Cubic W7Co from first principles

This crystal was built from Fe7Co (Im-3m) by replacing Fe by W.

PBE: plane-wave DFT (GPAW), gave the structure
PET-OMat-S: machine-learned potential, relaxed for itself
r2SCAN: meta-GGA DFT (VASP), at the PBE geometry
LDA: plane-wave DFT (VASP), relaxed for itself

Computing times, on virtual CPUs of a shared server
Method | k-points | One run
PBE (GPAW) | 10×10×10 | 2.7 min on 8 CPUs
LDA (VASP) | 10×10×10 | not given
r2SCAN (VASP) | 10×10×10 | not given
PET-OMat-S | n/a | under 1 s on 1 CPU
One run is the wall time to compute the 8-atom cell from scratch, at fixed geometry with those k-points, plus any analysis of its bands, orbitals and charges, which differs between methods.

The density of states is a broadened average over interpolated bands, and can be 20% or more from the value at the Fermi level itself. The spins were started parallel, and another order may lie lower.

The crystal is cubic (Im-3m). Its primitive cell in JSON:
{"lattice_angstrom": [[0.0, 3.1482, -4.4522], [0.0, 3.1482, 4.4522], [4.4522, -3.1482, 0.0]], "species": ["W", "W", "W", "W", "W", "W", "W", "Co"], "fractional": [[0.0, 0.5, 0.5], [0.5, 0.5, 0.0], [0.5, 0.0, 0.5], [0.0, 0.0, 0.5], [0.0, 0.5, 0.0], [0.5, 0.0, 0.0], [0.5, 0.5, 0.5], [0.0, 0.0, 0.0]]}

Property | Method and value
Formation energy (eV/atom) | PBE gives 0.111, PET-OMat-S gives 0.115
Spin moment per atom (μB) | PBE gives 0.22, r2SCAN gives 0.29, LDA gives 0.14
Volume per atom (Å³) | PBE gives 15.60, PET-OMat-S gives 15.62
Bulk modulus (GPa) | PET-OMat-S gives 274
Density of states at E_F (states/eV per atom) | PBE gives 0.70, r2SCAN gives 0.51, LDA gives 0.77

It has no band gap in PBE, and the states at the Fermi level are mainly W d and Co d.

At 0 K, PET-OMat-S finds no imaginary vibration in a supercell of 64 atoms. In PBE it is unstable against its elements.